Computed properties of Sn3Ge3Si2 (Fmm2)

Sn3Ge3Si2 was built from Ge3Si (P-4m2; itself made from Ge by substitution) by replacing 50% of the Ge by Sn in an ordered pattern.

Method
We optimised the atoms and lattice with plane-wave PBEsol in our DFT code, keeping the symmetry. For comparison we relaxed it with the machine-learned potential PET-OMat-S and optB88-vdW (VASP).

Computing times, on virtual CPUs of a shared Intel Xeon (Granite Rapids) server
Method | k-points | One run
PBEsol (our DFT code) | 7×7×7 | 3.2 min on 1 CPU
optB88-vdW (VASP) | 7×7×7 | not given
r2SCAN (our DFT code) | 7×7×7 | 3.8 min on 1 CPU
PET-OMat-S | n/a | under 1 s on 1 CPU
One run is the wall time to compute the 8-atom cell from scratch, at fixed geometry with those k-points, plus any analysis of its bands, orbitals and charges, which differs between methods.

The density of states is a broadened average over interpolated bands, and can be 20% or more from the value at the Fermi level itself.

Structure
The crystal is orthorhombic (Fmm2). Its primitive cell in POSCAR format:
Sn3Ge3Si2
1.0
-4.208 4.1964 0
4.208 4.1964 0
4.208 0 -5.9379
Si Ge Sn
2 3 3
Direct
0.7586 0.7678 0.4908
0.2322 0.2414 0.4908
0.9918 0.0082 0.0095
0.5178 0.4822 0.0095
0.8776 0.1224 0.2552
0.1225 0.3775 0.745
0.6225 0.8775 0.745
0.3771 0.6229 0.2541

Stability
At 0 K, PBEsol finds no imaginary vibration at the zone centre. In PBEsol it is unstable against its elements.

Properties
Property | PBEsol | PET-OMat-S | optB88-vdW
Formation energy (eV/atom) | 0.079 | 0.087 | 0.090
Volume per atom (Å³) | 26.21 | 27.35 | 27.54
Bulk modulus (GPa) | n/a | 51 | n/a
Density of states within 0.4 eV of E_F (states/eV per atom) | 0.05 | n/a | 0.06

It has no band gap in PBEsol.